Relaxed structures: Ag3P11

Hydrostatic pressure was applied to Ag3P11. The atoms and the lattice relaxed at each pressure.

Ag3P11 (Cm), relaxed in HSE06 (VASP):
{"group": "Cm", "cell": {"a": 12.997, "b": 7.599, "c": 6.659, "beta": 118.66}, "sites": [["Ag", "2a", 0.0032, 0, 0.0071], ["Ag", "2a", 0.0877, 0.5, 0.8024], ["Ag", "2a", 0.29, 0, 0.0312], ["P", "2a", 0.0815, 0, 0.7221], ["P", "2a", 0.311, 0.5, 0.0458], ["P", "2a", 0.4922, 0, 0.0575], ["P", "4b", 0.0197, 0.2433, 0.5284], ["P", "4b", 0.0803, 0.2729, 0.2681], ["P", "4b", 0.262, 0.3524, 0.4993], ["P", "4b", 0.3332, 0.2797, 0.2714]]}

Ag3P11 (Cm), relaxed in PBEsol (VASP):
{"group": "Cm", "cell": {"a": 12.92, "b": 7.529, "c": 6.518, "beta": 118.99}, "sites": [["Ag", "2a", 0.09, 0.5, 0.8012], ["Ag", "2a", 0.2932, 0, 0.0336], ["Ag", "2a", 0.4977, 0.5, 0.0028], ["P", "2a", 0.084, 0, 0.7347], ["P", "2a", 0.3102, 0.5, 0.0378], ["P", "2a", 0.4891, 0, 0.0447], ["P", "4b", 0.0214, 0.2458, 0.5329], ["P", "4b", 0.0793, 0.2691, 0.2618], ["P", "4b", 0.2631, 0.35, 0.5082], ["P", "4b", 0.3322, 0.2756, 0.27]]}

Ag3P11 (Cm), relaxed in revTPSS (VASP):
{"group": "Cm", "cell": {"a": 12.972, "b": 7.576, "c": 6.585, "beta": 118.6}, "sites": [["Ag", "2a", 0.093, 0.5, 0.8066], ["Ag", "2a", 0.2915, 0, 0.0317], ["Ag", "2a", 0.4968, 0.5, 0.9953], ["P", "2a", 0.083, 0, 0.7265], ["P", "2a", 0.312, 0.5, 0.0441], ["P", "2a", 0.4905, 0, 0.0494], ["P", "4b", 0.0203, 0.2459, 0.5304], ["P", "4b", 0.0796, 0.2705, 0.2632], ["P", "4b", 0.2623, 0.3512, 0.5075], ["P", "4b", 0.3324, 0.277, 0.2722]]}

Ag3P11 (Cm), at 1.5 GPa, relaxed in HSE06 (VASP):
{"group": "Cm", "cell": {"a": 12.925, "b": 7.534, "c": 6.59, "beta": 118.78}, "sites": [["Ag", "2a", 0.0018, 0, 0.0051], ["Ag", "2a", 0.0881, 0.5, 0.8019], ["Ag", "2a", 0.2905, 0, 0.0294], ["P", "2a", 0.0819, 0, 0.7238], ["P", "2a", 0.3106, 0.5, 0.0438], ["P", "2a", 0.4916, 0, 0.0542], ["P", "4b", 0.0198, 0.2441, 0.5288], ["P", "4b", 0.0804, 0.2719, 0.2675], ["P", "4b", 0.2628, 0.3512, 0.5033], ["P", "4b", 0.3327, 0.2785, 0.2715]]}

Ag3P11 (Cm), at 1.5 GPa, relaxed in PBEsol (VASP):
{"group": "Cm", "cell": {"a": 12.849, "b": 7.47, "c": 6.458, "beta": 119.03}, "sites": [["Ag", "2a", 0.0905, 0.5, 0.8009], ["Ag", "2a", 0.2936, 0, 0.0315], ["Ag", "2a", 0.4959, 0.5, 0.9992], ["P", "2a", 0.0844, 0, 0.7351], ["P", "2a", 0.31, 0.5, 0.0373], ["P", "2a", 0.4888, 0, 0.0421], ["P", "4b", 0.0214, 0.2463, 0.5326], ["P", "4b", 0.0796, 0.2682, 0.261], ["P", "4b", 0.2637, 0.3489, 0.5127], ["P", "4b", 0.3317, 0.2746, 0.2709]]}

Ag3P11 (Cm), at 1.5 GPa, relaxed in r2SCAN (VASP):
{"group": "Cm", "cell": {"a": 12.954, "b": 7.512, "c": 6.563, "beta": 119.0}, "sites": [["Ag", "2a", 0.0887, 0.5, 0.8011], ["Ag", "2a", 0.2922, 0, 0.0288], ["Ag", "2a", 0.4984, 0.5, 0.0016], ["P", "2a", 0.0832, 0, 0.729], ["P", "2a", 0.3097, 0.5, 0.0428], ["P", "2a", 0.491, 0, 0.0499], ["P", "4b", 0.0207, 0.2446, 0.5308], ["P", "4b", 0.0801, 0.2705, 0.2656], ["P", "4b", 0.2629, 0.3495, 0.5051], ["P", "4b", 0.3326, 0.2766, 0.2721]]}

Ag3P11 (Cm), at 1.5 GPa, relaxed in revTPSS (VASP):
{"group": "Cm", "cell": {"a": 12.9, "b": 7.505, "c": 6.517, "beta": 118.65}, "sites": [["Ag", "2a", 0.0936, 0.5, 0.8059], ["Ag", "2a", 0.2922, 0, 0.0285], ["Ag", "2a", 0.4945, 0.5, 0.9913], ["P", "2a", 0.0835, 0, 0.7275], ["P", "2a", 0.3118, 0.5, 0.0437], ["P", "2a", 0.4902, 0, 0.0463], ["P", "4b", 0.0204, 0.2466, 0.5303], ["P", "4b", 0.0799, 0.2693, 0.2624], ["P", "4b", 0.2629, 0.3498, 0.5125], ["P", "4b", 0.3319, 0.2755, 0.2734]]}

Ag3P11 (Cm), at 3 GPa, relaxed in HSE06 (VASP):
{"group": "Cm", "cell": {"a": 12.859, "b": 7.475, "c": 6.53, "beta": 118.86}, "sites": [["Ag", "2a", 0.0004, 0, 0.003], ["Ag", "2a", 0.0886, 0.5, 0.8015], ["Ag", "2a", 0.291, 0, 0.0272], ["P", "2a", 0.0821, 0, 0.7249], ["P", "2a", 0.3103, 0.5, 0.0425], ["P", "2a", 0.4913, 0, 0.0515], ["P", "4b", 0.0198, 0.2447, 0.5289], ["P", "4b", 0.0807, 0.271, 0.267], ["P", "4b", 0.2634, 0.3502, 0.5072], ["P", "4b", 0.3322, 0.2774, 0.2718]]}

Ag3P11 (Cm), at 3 GPa, relaxed in PBEsol (VASP):
{"group": "Cm", "cell": {"a": 12.787, "b": 7.415, "c": 6.404, "beta": 119.05}, "sites": [["Ag", "2a", 0.0911, 0.5, 0.8005], ["Ag", "2a", 0.294, 0, 0.029], ["Ag", "2a", 0.4941, 0.5, 0.9955], ["P", "2a", 0.0847, 0, 0.7354], ["P", "2a", 0.3098, 0.5, 0.0372], ["P", "2a", 0.4886, 0, 0.0398], ["P", "4b", 0.0214, 0.2467, 0.5321], ["P", "4b", 0.0799, 0.2672, 0.2603], ["P", "4b", 0.2643, 0.3478, 0.5172], ["P", "4b", 0.3312, 0.2735, 0.2719]]}

Ag3P11 (Cm), at 3 GPa, relaxed in r2SCAN (VASP):
{"group": "Cm", "cell": {"a": 12.889, "b": 7.454, "c": 6.508, "beta": 119.07}, "sites": [["Ag", "2a", 0.0891, 0.5, 0.8009], ["Ag", "2a", 0.2926, 0, 0.0262], ["Ag", "2a", 0.4966, 0.5, 0.9988], ["P", "2a", 0.0834, 0, 0.73], ["P", "2a", 0.3094, 0.5, 0.0421], ["P", "2a", 0.4908, 0, 0.0476], ["P", "4b", 0.0207, 0.2451, 0.5308], ["P", "4b", 0.0804, 0.2695, 0.2652], ["P", "4b", 0.2636, 0.3484, 0.5088], ["P", "4b", 0.3323, 0.2755, 0.2727]]}

Ag3P11 (Cm), at 3 GPa, relaxed in revTPSS (VASP):
{"group": "Cm", "cell": {"a": 12.836, "b": 7.437, "c": 6.458, "beta": 118.66}, "sites": [["Ag", "2a", 0.0945, 0.5, 0.8055], ["Ag", "2a", 0.2928, 0, 0.025], ["Ag", "2a", 0.4922, 0.5, 0.9871], ["P", "2a", 0.0839, 0, 0.7282], ["P", "2a", 0.3116, 0.5, 0.0439], ["P", "2a", 0.4902, 0, 0.0435], ["P", "4b", 0.0204, 0.2472, 0.53], ["P", "4b", 0.0803, 0.268, 0.2615], ["P", "4b", 0.2634, 0.3484, 0.5173], ["P", "4b", 0.3314, 0.274, 0.2748]]}

Ag3P11 (Cm), at 4.5 GPa, relaxed in HSE06 (VASP):
{"group": "Cm", "cell": {"a": 12.8, "b": 7.422, "c": 6.476, "beta": 118.92}, "sites": [["Ag", "2a", 0.0891, 0.5, 0.8013], ["Ag", "2a", 0.2914, 0, 0.025], ["Ag", "2a", 0.499, 0.5, 0.001], ["P", "2a", 0.0823, 0, 0.7259], ["P", "2a", 0.3101, 0.5, 0.0415], ["P", "2a", 0.491, 0, 0.0491], ["P", "4b", 0.0198, 0.2453, 0.5289], ["P", "4b", 0.0809, 0.2702, 0.2665], ["P", "4b", 0.264, 0.3492, 0.5108], ["P", "4b", 0.3318, 0.2764, 0.2722]]}

Ag3P11 (Cm), at 4.5 GPa, relaxed in PBEsol (VASP):
{"group": "Cm", "cell": {"a": 12.729, "b": 7.362, "c": 6.356, "beta": 119.05}, "sites": [["Ag", "2a", 0.0917, 0.5, 0.8002], ["Ag", "2a", 0.2943, 0, 0.0263], ["Ag", "2a", 0.4921, 0.5, 0.9916], ["P", "2a", 0.0851, 0, 0.7355], ["P", "2a", 0.3097, 0.5, 0.0377], ["P", "2a", 0.4885, 0, 0.0377], ["P", "4b", 0.0214, 0.2471, 0.5315], ["P", "4b", 0.0803, 0.2662, 0.2595], ["P", "4b", 0.2648, 0.3467, 0.5215], ["P", "4b", 0.3308, 0.2724, 0.2732]]}

Ag3P11 (Cm), at 4.5 GPa, relaxed in r2SCAN (VASP):
{"group": "Cm", "cell": {"a": 12.833, "b": 7.401, "c": 6.458, "beta": 119.11}, "sites": [["Ag", "2a", 0.0051, 0, 0.0041], ["Ag", "2a", 0.2069, 0.5, 0.9767], ["Ag", "2a", 0.4103, 0, 0.199], ["P", "2a", 0.0093, 0.5, 0.9545], ["P", "2a", 0.1907, 0, 0.9584], ["P", "2a", 0.4164, 0.5, 0.2692], ["P", "4b", 0.1681, 0.2256, 0.7267], ["P", "4b", 0.2359, 0.1527, 0.4876], ["P", "4b", 0.4194, 0.2314, 0.7352], ["P", "4b", 0.4793, 0.2544, 0.4693]]}

Ag3P11 (Cm), at 4.5 GPa, relaxed in revTPSS (VASP):
{"group": "Cm", "cell": {"a": 12.778, "b": 7.371, "c": 6.404, "beta": 118.63}, "sites": [["Ag", "2a", 0.0102, 0, 0.0173], ["Ag", "2a", 0.2066, 0.5, 0.9794], ["Ag", "2a", 0.4045, 0, 0.1947], ["P", "2a", 0.0097, 0.5, 0.9588], ["P", "2a", 0.1884, 0, 0.9551], ["P", "2a", 0.4158, 0.5, 0.2713], ["P", "4b", 0.169, 0.2277, 0.7237], ["P", "4b", 0.2363, 0.1529, 0.4781], ["P", "4b", 0.4193, 0.2334, 0.7393], ["P", "4b", 0.4797, 0.2521, 0.4705]]}
